TiV3ZnAlC2 (Cm)

This crystal was modelled from V4ZnAlC2 (P-6m2) by replacing 25% of the V by Ti in an ordered pattern.

We optimised the atoms and lattice with plane-wave r2SCAN, keeping the symmetry. We then ran the hybrid HSE06 on the result. For comparison we relaxed it with the machine-learned potential MACE-MPA-0.

Computing times, on virtual CPUs of a shared AMD EPYC server
Method | k-points | One run
r2SCAN | 11×11×11 | 2.5 min on 8 CPUs
HSE06 | 10×10×10 | 3.6 min on 16 CPUs
MACE-MPA-0 | n/a | under 1 s on 1 CPU
One run is the wall time to compute the 16-atom cell from scratch, at fixed geometry with those k-points, plus any analysis of its bands, orbitals and charges, which differs between methods.

The formation energy's elemental references include diamond-cubic C. HSE06 tends to make a metal's bands too wide and its moments too large, so a GGA is often nearer to measurement. The density of states is a broadened average over interpolated bands, and can be 20% or more from the value at the Fermi level itself.

The crystal is monoclinic (Cm). Its primitive cell in extended XYZ format, in Å:
16
Lattice="-2.5329 -1.4624 0 -2.5297 4.3816 0.0043 2.5368 -1.4692 -13.2332" pbc="T T T"
C 0.834 -1.444 -10.002
C -1.676 -0.023 -9.969
C -1.69 2.927 -3.304
C -1.678 -0.019 -3.308
Al -0.855 -1.444 -6.597
Al -0.832 1.44 -6.558
Ti -2.532 1.462 -8.776
Ti -0.838 1.452 -2.103
V 0.006 -0.011 -8.839
V -2.526 1.45 -4.417
V 0.001 -0.002 -4.43
V -0.845 -1.461 -11.073
V -0.843 1.459 -11.038
V -3.371 2.914 -2.232
Zn -2.479 1.369 -13.225
Zn -0.035 0.061 -13.191

Property | r2SCAN | HSE06 | MACE-MPA-0
Formation energy (eV/atom) | −0.590 | n/a | −0.521
Volume per atom (Å³) | 12.24 | n/a | 12.58
Bulk modulus (GPa) | n/a | n/a | 172
Density of states within 0.4 eV of E_F (states/eV per atom) | 0.51 | 0.35 | n/a

It has no band gap in r2SCAN, and the states at the Fermi level are mainly V d. It has none in HSE06 either.

At 0 K, MACE-MPA-0 finds no imaginary vibration in a supercell of 64 atoms. Its r2SCAN energy of mixing from V4ZnAlC2 and Ti4ZnAlC2 in the P-6m2 structure is −4 meV/atom.